Relaxed structures: KMgSb

Films of KMgSb with (10-10) faces were cut to different thicknesses. Each has the bulk's composition, and bare surfaces. The in-plane lattice was held at the bulk's, and all atoms relaxed.

The (10-10) surface of KMgSb (P63mc), 4.2 Å film, relaxed in PBEsol (VASP):
6
Lattice="4.8031 0 0 0 11.6523 0 0 0 15.7731" pbc="T T F"
Mg 2.402 2.941 5.213
Sb 0 2.971 6.276
K 0 5.921 7.817
K 0 0.095 7.956
Sb 0 8.797 9.497
Mg 2.402 8.767 10.56

The (10-10) surface of KMgSb (P63mc), 8.3 Å film, relaxed in PBEsol (VASP):
12
Lattice="4.8031 0 0 0 11.6523 0 0 0 19.9327" pbc="T T F"
K 0 6.016 5.896
Sb 0 3.367 7.85
Sb 0 8.385 8.194
Mg 2.402 2.477 8.86
Mg 2.402 9.226 9.234
K 2.402 5.848 9.406
K 0 0.022 10.527
Mg 0 3.4 10.698
Mg 0 8.303 11.073
Sb 2.402 2.559 11.739
Sb 2.402 9.193 12.083
K 2.402 0.19 14.036
